Relaxed structures: PdGe

Superlattices of PdGe and PdSi were built with (010) interfaces. Each has n planes of Ge and then n of Si, and n was varied. Each stands free: its atoms and lattice relaxed, so the two kinds of layer share one in-plane lattice. The two pure crystals are given unstrained, in the same structure.

Pd2SiGe (Pmc21), 1 + 1 superlattice, relaxed in PBEsol (GPAW):
{"group": "Pmc2_1", "cell": {"a": 3.519, "b": 6.154, "c": 5.623}, "sites": [["Ge", "2b", 0.5, 0.172, 0.8214], ["Pd", "2a", 0, 0.0644, 0.5022], ["Pd", "2b", 0.5, 0.4424, 0.4932], ["Si", "2a", 0, 0.3289, 0.1833]]}

Pd2SiGe (P21/c), 2 + 2 superlattice, relaxed in PBEsol (GPAW):
{"group": "P2_1/c", "cell": {"a": 6.9, "b": 6.194, "c": 5.692, "beta": 90.06}, "sites": [["Ge", "4e", 0.1236, 0.0817, 0.3173], ["Pd", "4e", 0.1412, 0.6877, 0.4944], ["Pd", "4e", 0.3893, 0.1929, 0.0049], ["Si", "4e", 0.3755, 0.5677, 0.1806]]}

Pd2SiGe (Pmc21), 3 + 3 superlattice, relaxed in PBEsol (GPAW):
{"group": "Pmc2_1", "cell": {"a": 10.473, "b": 6.166, "c": 5.652}, "sites": [["Ge", "2b", 0.5, 0.1633, 0.1832], ["Ge", "4c", 0.3302, 0.3309, 0.8192], ["Pd", "2a", 0, 0.0566, 0.495], ["Pd", "2b", 0.5, 0.4353, 0.5048], ["Pd", "4c", 0.1554, 0.4398, 0.5046], ["Pd", "4c", 0.3212, 0.061, 0.4933], ["Si", "2a", 0, 0.318, 0.8222], ["Si", "4c", 0.1629, 0.1781, 0.1804]]}
